CsRbAlInO4 (P2/m)

This crystal was modelled from Rb2TlInO4 (P2/m) by replacing 50% of the Rb by Cs in an ordered pattern, then replacing Tl by Al.

Method
The geometry is from r2SCAN (our DFT code, 500 eV cutoff) under symmetry constraints. Single-point runs followed with the hybrid HSE06 (our DFT code). Values from PBEsol (our DFT code) follow a separate relaxation.

Computing times, on virtual CPUs of a shared AMD EPYC server
Method | k-points | One run
r2SCAN (our DFT code) | 4×7×4 | 33 s on 1 CPU
PBEsol (our DFT code) | 4×7×4 | 21 s on 1 CPU
r2SCAN+D3(BJ) (our DFT code) | 4×7×4 | 23 s on 1 CPU
mTASK (VASP) | 4×7×4 | not given
HSE06 (our DFT code) | 3×4×2 | 26 s on 1 CPU
DD-RSH-CAM (our DFT code) | 3×4×2 | 37 s on 1 CPU
One run is the wall time to compute the 8-atom cell from scratch, at fixed geometry with those k-points, plus any analysis of its bands, orbitals and charges, which differs between methods. One run of DD-RSH-CAM (our DFT code) leaves out the run for its permittivity.

A machine-learned potential finds that this structure, once disturbed, distorts and gains at least 149 meV per atom.

Structure
Monoclinic, P2/m (No. 10), with a = 5.553 Å, b = 3.258 Å, c = 6.812 Å, β = 106.7°
O 2m (0.205, 0, 0.661), 2n (0.247, 1/2, 0.348)
Cs 1a (0, 0, 0)
Rb 1e (1/2, 1/2, 0)
In 1g (1/2, 0, 1/2)
Al 1f (0, 1/2, 1/2)

Al has 6 O at 1.94 to 2.11 Å; In has 6 O at 2.21 Å.

Stability
At 0 K, r2SCAN finds it unstable, with imaginary vibration at the zone centre (down to 94i cm⁻¹), though PBEsol finds no imaginary vibration at the zone centre.

Properties
Property | Method and value
Band gap (eV) | r2SCAN gives 3.09, HSE06 gives 3.95, PBEsol gives 2.51
Formation energy (eV/atom) | r2SCAN gives −1.945, PBEsol gives −1.816
Volume per atom (Å³) | r2SCAN gives 14.75, PBEsol gives 14.55
Mean static permittivity | PBEsol gives 46.3
Bulk modulus (GPa) | PBEsol gives 106
Harmonic-mean electron mass (m_e) | r2SCAN gives 0.393, PBEsol gives 0.333

In r2SCAN the gap is indirect; the valence edge is mainly O p. The hybrid DD-RSH-CAM in our DFT code disagrees on the band gap, giving 5.33 eV.